Relaxed structures: InGaAs2

Biaxial strain was applied to InGaAs2 in the (0001) plane. Positive strain is tensile. Indices refer to the conventional cell of the ordered crystal (R3m). On the cubic axes of the simpler crystal in which Ga and In aren't told apart, (0001) is of the type {111}. The atoms and the rest of the lattice relaxed, so that the only stress is the imposed one.

InGaAs2 (R3m), +0.5% biaxial strain in the (0001) plane, relaxed in PBE:
{"group": "R3m", "cell": {"a": 4.242, "c": 20.683}, "sites": [["As", "3a", 0, 0, 0.5046], ["As", "3a", 0, 0, 0.9951], ["Ga", "3a", 0, 0, 0.875], ["In", "3a", 0, 0, 0.3752]]}

InGaAs2 (R3m), +1% biaxial strain in the (0001) plane, relaxed in PBE:
{"group": "R3m", "cell": {"a": 4.263, "c": 20.633}, "sites": [["As", "3a", 0, 0, 0.0047], ["As", "3a", 0, 0, 0.4952], ["Ga", "3a", 0, 0, 0.1251], ["In", "3a", 0, 0, 0.625]]}

InGaAs2 (R3m), +1% biaxial strain in the (0001) plane, other dimensions held, relaxed in PBE:
{"group": "R3m", "cell": {"a": 4.263, "c": 20.734}, "sites": [["As", "3a", 0, 0, 0.0048], ["As", "3a", 0, 0, 0.4954], ["Ga", "3a", 0, 0, 0.125], ["In", "3a", 0, 0, 0.6249]]}
